Relaxed structures: HfZr3O8

In HfZr3O8, one Zr atom in 6 (site 1 of 2) was replaced by Ti, Y or Nb. All runs used one cell of 24 atoms, in which the atoms and the lattice relaxed.

Ti substituting for Zr (site 1 of 2) in HfZr3O8 (P-42m), 1 in 6, relaxed in PBE (Quantum ESPRESSO):
{"group": "F222", "cell": {"a": 10.185, "b": 10.221, "c": 10.307}, "sites": [["Hf", "8j", 0.0021, 0.25, 0.25], ["O", "16k", 0.11, 0.108, 0.8992], ["O", "16k", 0.1167, 0.1147, 0.3923], ["O", "16k", 0.1394, 0.142, 0.6471], ["O", "16k", 0.1408, 0.1432, 0.1485], ["Ti", "4a", 0, 0, 0], ["Zr", "4b", 0, 0, 0.5], ["Zr", "8h", 0.25, 0.25, 0.0026], ["Zr", "8i", 0.25, 0.0022, 0.25]]}

Y substituting for Zr (site 1 of 2) in HfZr3O8 (P-42m), 1 in 6, relaxed in PBE (Quantum ESPRESSO):
{"group": "F222", "cell": {"a": 10.321, "b": 10.347, "c": 10.493}, "sites": [["Hf", "8i", 0.25, 0.0026, 0.75], ["O", "16k", 0.1154, 0.1118, 0.8478], ["O", "16k", 0.1251, 0.131, 0.0955], ["O", "16k", 0.126, 0.122, 0.3448], ["O", "16k", 0.133, 0.1363, 0.6078], ["Y", "4b", 0, 0, 0.5], ["Zr", "4a", 0, 0, 0], ["Zr", "8h", 0.25, 0.25, 0.0011], ["Zr", "8j", 0.0009, 0.25, 0.75]]}

Nb substituting for Zr (site 1 of 2) in HfZr3O8 (P-42m), 1 in 6, spin-polarized, relaxed in PBE (Quantum ESPRESSO):
{"group": "F222", "cell": {"a": 10.208, "b": 10.211, "c": 10.447}, "sites": [["Hf", "8i", 0.25, 0.0037, 0.25], ["Nb", "4b", 0, 0, 0.5], ["O", "16k", 0.1106, 0.1305, 0.5969], ["O", "16k", 0.117, 0.1272, 0.1002], ["O", "16k", 0.1339, 0.1262, 0.35], ["O", "16k", 0.1358, 0.1264, 0.8484], ["Zr", "4a", 0, 0, 0], ["Zr", "8h", 0.25, 0.25, 0.0005], ["Zr", "8j", 0.0019, 0.25, 0.75]]}
